Relaxed structures: VO2

In VO2, one V atom in 8 was replaced by Y, Rh or La. All runs used one cell of 24 atoms, in which the atoms and the lattice relaxed.

Y substituting for V in VO2 (P42/mnm), 1 in 8, spin-polarized, relaxed in r2SCAN:
{"group": "Immm", "cell": {"a": 6.417, "b": 6.537, "c": 11.771}, "sites": [["O", "4g", 0, 0.3265, 0], ["O", "4h", 0, 0.3087, 0.5], ["O", "8l", 0, 0.2962, 0.2375], ["O", "8m", 0.196, 0, 0.3795], ["O", "8m", 0.2182, 0, 0.1476], ["V", "2c", 0, 0, 0.5], ["V", "4i", 0, 0, 0.2576], ["V", "4j", 0, 0.5, 0.1288], ["V", "4j", 0, 0.5, 0.3739], ["Y", "2a", 0, 0, 0]]}

Y substituting for V in VO2 (P42/mnm), 1 in 8, spin-polarized, relaxed in PBEsol:
{"group": "Immm", "cell": {"a": 6.415, "b": 6.541, "c": 11.607}, "sites": [["O", "4g", 0, 0.3256, 0], ["O", "4h", 0, 0.3069, 0.5], ["O", "8l", 0, 0.2969, 0.2424], ["O", "8m", 0.1977, 0, 0.3796], ["O", "8m", 0.2143, 0, 0.1491], ["V", "2c", 0, 0, 0.5], ["V", "4i", 0, 0, 0.258], ["V", "4j", 0, 0.5, 0.1295], ["V", "4j", 0, 0.5, 0.3721], ["Y", "2a", 0, 0, 0]]}

Rh substituting for V in VO2 (P42/mnm), 1 in 8, spin-polarized, relaxed in r2SCAN:
{"group": "Immm", "cell": {"a": 6.446, "b": 6.454, "c": 11.36}, "sites": [["O", "4g", 0, 0.3102, 0], ["O", "4h", 0, 0.2999, 0.5], ["O", "8l", 0, 0.3018, 0.2436], ["O", "8m", 0.1949, 0, 0.376], ["O", "8m", 0.2085, 0, 0.1329], ["Rh", "2a", 0, 0, 0], ["V", "2c", 0, 0, 0.5], ["V", "4i", 0, 0, 0.2451], ["V", "4j", 0, 0.5, 0.1284], ["V", "4j", 0, 0.5, 0.379]]}

Rh substituting for V in VO2 (P42/mnm), 1 in 8, spin-polarized, relaxed in PBEsol:
{"group": "Immm", "cell": {"a": 6.442, "b": 6.448, "c": 11.199}, "sites": [["O", "4e", 0.1947, 0.5, 0.5], ["O", "4f", 0.1999, 0.5, 0], ["O", "8l", 0, 0.1982, 0.376], ["O", "8l", 0, 0.2084, 0.133], ["O", "8m", 0.2, 0.5, 0.2523], ["Rh", "2a", 0, 0, 0], ["V", "2c", 0, 0, 0.5], ["V", "4i", 0, 0, 0.2461], ["V", "4j", 0, 0.5, 0.1236], ["V", "4j", 0, 0.5, 0.3756]]}

La substituting for V in VO2 (P42/mnm), 1 in 8, spin-polarized, relaxed in r2SCAN:
{"group": "C2", "cell": {"a": 14.027, "b": 6.236, "c": 7.099, "beta": 119.28}, "sites": [["La", "2a", 0, 0.9854, 0], ["O", "4c", 0.0035, 0.5049, 0.8284], ["O", "4c", 0.0122, 0.0022, 0.6831], ["O", "4c", 0.1222, 0.2991, 0.6052], ["O", "4c", 0.1226, 0.7024, 0.6055], ["O", "4c", 0.1541, 0.2141, 0.1622], ["O", "4c", 0.1579, 0.7807, 0.1653], ["O", "4c", 0.2331, 0.9985, 0.9116], ["O", "4c", 0.2446, 0.9985, 0.5457], ["V", "2b", 0, 0.5018, 0.5], ["V", "4c", 0.1219, 0.4969, 0.1228], ["V", "4c", 0.1277, 0.0006, 0.6647], ["V", "4c", 0.2386, 0.4993, 0.6714]]}

La substituting for V in VO2 (P42/mnm), 1 in 8, spin-polarized, relaxed in PBEsol:
{"group": "C2", "cell": {"a": 13.674, "b": 6.329, "c": 6.759, "beta": 118.97}, "sites": [["La", "2a", 0, 0.9565, 0], ["O", "4c", 0.0032, 0.5143, 0.8164], ["O", "4c", 0.0107, 0.0106, 0.6807], ["O", "4c", 0.1195, 0.3075, 0.6116], ["O", "4c", 0.1216, 0.7026, 0.6146], ["O", "4c", 0.1511, 0.2072, 0.1604], ["O", "4c", 0.1636, 0.7788, 0.1718], ["O", "4c", 0.2413, 0.9974, 0.935], ["O", "4c", 0.2427, 0.9973, 0.5473], ["V", "2b", 0, 0.5074, 0.5], ["V", "4c", 0.1262, 0.4906, 0.1244], ["V", "4c", 0.1317, 0.0037, 0.6631], ["V", "4c", 0.2401, 0.4991, 0.6939]]}
